Relaxed structures: RhSn

In RhSn, one Rh atom in 18 was replaced by Co or Cu. All runs used one cell of 36 atoms, in which the atoms and the lattice relaxed.

RhSn (P-3m1), relaxed in r2SCAN:
{"group": "P-3m1", "cell": {"a": 3.917, "c": 5.734}, "sites": [["Rh", "1a", 0, 0, 0], ["Rh", "1b", 0, 0, 0.5], ["Sn", "2d", "1/3", "2/3", 0.2501]]}

RhSn (P-3m1), relaxed in PBEsol:
{"group": "P-3m1", "cell": {"a": 3.904, "c": 5.686}, "sites": [["Rh", "1a", 0, 0, 0], ["Rh", "1b", 0, 0, 0.5], ["Sn", "2d", "1/3", "2/3", 0.2501]]}

RhSn (started in P-3m1), relaxed in HSE06:
{"group": "P6_3/mmc", "cell": {"a": 3.882, "c": 5.762}, "sites": [["Rh", "2a", 0, 0, 0], ["Sn", "2c", "1/3", "2/3", 0.25]]}

Co substituting for Rh in RhSn (P-3m1), 1 in 18, relaxed in r2SCAN:
{"group": "R-3m", "cell": {"a": 11.711, "c": 17.167}, "sites": [["Co", "3a", 0, 0, 0], ["Rh", "3b", 0, 0, 0.5], ["Rh", "6c", 0, 0, 0.1597], ["Rh", "6c", 0, 0, 0.335], ["Rh", "18f", 0, 0.3426, 0], ["Rh", "18g", 0, 0.3408, 0.5], ["Sn", "18h", 0.1077, 0.5539, 0.247], ["Sn", "18h", 0.1082, 0.2164, 0.2463], ["Sn", "18h", 0.1108, 0.2216, 0.9251]]}

Co substituting for Rh in RhSn (P-3m1), 1 in 18, relaxed in PBEsol:
{"group": "R-3m", "cell": {"a": 11.674, "c": 17.023}, "sites": [["Co", "3a", 0, 0, 0], ["Rh", "3b", 0, 0, 0.5], ["Rh", "6c", 0, 0, 0.1597], ["Rh", "6c", 0, 0, 0.335], ["Rh", "18f", 0, 0.3422, 0], ["Rh", "18g", 0, 0.3408, 0.5], ["Sn", "18h", 0.1078, 0.5539, 0.2471], ["Sn", "18h", 0.1082, 0.2164, 0.2464], ["Sn", "18h", 0.1107, 0.2214, 0.9248]]}

Co substituting for Rh in RhSn (P-3m1), 1 in 18, relaxed in HSE06:
{"group": "R-3m", "cell": {"a": 11.588, "c": 17.271}, "sites": [["Co", "3a", 0, 0, 0], ["Rh", "3b", 0, 0, 0.5], ["Rh", "6c", 0, 0, 0.1584], ["Rh", "6c", 0, 0, 0.3356], ["Rh", "18f", 0, 0.346, 0], ["Rh", "18g", 0, 0.3433, 0.5], ["Sn", "18h", 0.1062, 0.5531, 0.2461], ["Sn", "18h", 0.1075, 0.2149, 0.2451], ["Sn", "18h", 0.111, 0.5555, 0.5938]]}

Cu substituting for Rh in RhSn (P-3m1), 1 in 18, relaxed in r2SCAN:
{"group": "R-3m", "cell": {"a": 11.795, "c": 17.056}, "sites": [["Cu", "3a", 0, 0, 0], ["Rh", "3b", 0, 0, 0.5], ["Rh", "6c", 0, 0, 0.1549], ["Rh", "6c", 0, 0, 0.3315], ["Rh", "18f", 0, 0.3436, 0], ["Rh", "18g", 0, 0.3327, 0.5], ["Sn", "18h", 0.1013, 0.5507, 0.5873], ["Sn", "18h", 0.108, 0.2161, 0.2442], ["Sn", "18h", 0.111, 0.2219, 0.5837]]}

Cu substituting for Rh in RhSn (P-3m1), 1 in 18, relaxed in PBEsol:
{"group": "R-3m", "cell": {"a": 11.753, "c": 16.918}, "sites": [["Cu", "3a", 0, 0, 0], ["Rh", "3b", 0, 0, 0.5], ["Rh", "6c", 0, 0, 0.1549], ["Rh", "6c", 0, 0, 0.3318], ["Rh", "18f", 0, 0.3441, 0], ["Rh", "18g", 0, 0.3332, 0.5], ["Sn", "18h", 0.1016, 0.5508, 0.5877], ["Sn", "18h", 0.1079, 0.2157, 0.2441], ["Sn", "18h", 0.111, 0.2221, 0.5835]]}

Cu substituting for Rh in RhSn (P-3m1), 1 in 18, relaxed in HSE06:
{"group": "R-3m", "cell": {"a": 11.7, "c": 17.123}, "sites": [["Cu", "3a", 0, 0, 0], ["Rh", "3b", 0, 0, 0.5], ["Rh", "6c", 0, 0, 0.1538], ["Rh", "6c", 0, 0, 0.3315], ["Rh", "18f", 0, 0.3469, 0], ["Rh", "18g", 0, 0.3325, 0.5], ["Sn", "18h", 0.0989, 0.5494, 0.5883], ["Sn", "18h", 0.1073, 0.2146, 0.2429], ["Sn", "18h", 0.111, 0.222, 0.5837]]}
